Relaxed structures: RuAl

In RuAl, a fraction x of the Ru atoms was replaced by Ni. Every composition used one cell of 8 atoms with 4 of these sites, and the atoms and the lattice relaxed.

NiRu3Al4 (Im-3m), relaxed in r2SCAN (our DFT code):
{"group": "Im-3m", "cell": {"a": 5.91}, "sites": [["Al", "8c", 0.25, 0.25, 0.25], ["Ni", "2a", 0, 0, 0], ["Ru", "6b", 0, 0, 0.5]]}

NiRuAl2 (P4/mmm), relaxed in PBEsol (our DFT code):
{"group": "P4/mmm", "cell": {"a": 4.072, "c": 3.004}, "sites": [["Al", "2f", 0, 0.5, 0], ["Ni", "1d", 0.5, 0.5, 0.5], ["Ru", "1b", 0, 0, 0.5]]}

NiRuAl2 (P4/mmm), relaxed in PBE (VASP):
{"group": "P4/mmm", "cell": {"a": 4.113, "c": 3.032}, "sites": [["Al", "2f", 0, 0.5, 0], ["Ni", "1d", 0.5, 0.5, 0.5], ["Ru", "1b", 0, 0, 0.5]]}
